Computed properties of Ta3WFe2 (P4/mmm)

The starting structure is a calculated one from the Alexandria database (agm003438993).

The geometry is from PBEsol (GPAW, 550 eV cutoff) under symmetry constraints. Single-point runs followed with r2SCAN (GPAW). Values from the machine-learned potential MACE-MPA-0 follow a separate relaxation.

Computing times, on virtual CPUs of a shared Intel Xeon server
Method | k-points | One run
PBEsol (GPAW) | 12×12×4 | 75 s on 8 CPUs
r2SCAN (GPAW) | 12×12×4 | 4.7 min on 8 CPUs
TM (VASP) | 12×12×4 | not given
MACE-MPA-0 | n/a | under 1 s on 1 CPU
PBEsol+DMFT (w2dynamics) | 16×16×6 | not given
One run is the wall time to compute the 6-atom cell from scratch, at fixed geometry with those k-points, plus any analysis of its bands, orbitals and charges, which differs between methods. DMFT's k-points and times are for primitive cells, which can have fewer atoms, and one run covers its bands and all the iterations of its loop.

The density of states is a broadened average over interpolated bands, and can be 20% or more from the value at the Fermi level itself. Bulk Ta3WFe2 was computed with parallel spins. At its relaxed geometry under PBEsol, the lower of two antiparallel starts ends within 15 meV per magnetic atom, so the true order is left open.

Property | PBEsol | MACE-MPA-0 | r2SCAN
Formation energy (eV/atom) | −0.119 | −0.121 | n/a
Spin moment per atom (μB) | 0.22 | n/a | 0.35
Volume per atom (Å³) | 14.90 | 15.37 | n/a
Bulk modulus (GPa) | n/a | 237 | n/a
Density of states at E_F (states/eV per atom) | 0.80 | n/a | 0.67

It has no band gap in PBEsol, and the states at the Fermi level are mainly Fe d and Ta d. Dynamical mean-field theory (PBEsol+DMFT in w2dynamics; U = 6.6 eV and J = 0.82 eV on Fe d) describes the paramagnet at 600 K. Such results depend on U and J. The paramagnet is a Fermi liquid. It has a mass enhancement of 1.7 and no large unscreened d moment.

At 0 K, MACE-MPA-0 finds no imaginary vibration in a supercell of 24 atoms.

The crystal is tetragonal (P4/mmm). Its primitive cell in fractional coordinates:
a, b, c = 3.118, 3.118, 9.192 Å; α, β, γ = 90°, 90°, 90°
Fe 0.5 0.5 0.1584
Fe 0.5 0.5 0.8416
Ta 0 0 0
Ta 0 0 0.3249
Ta 0 0 0.6751
W 0.5 0.5 0.5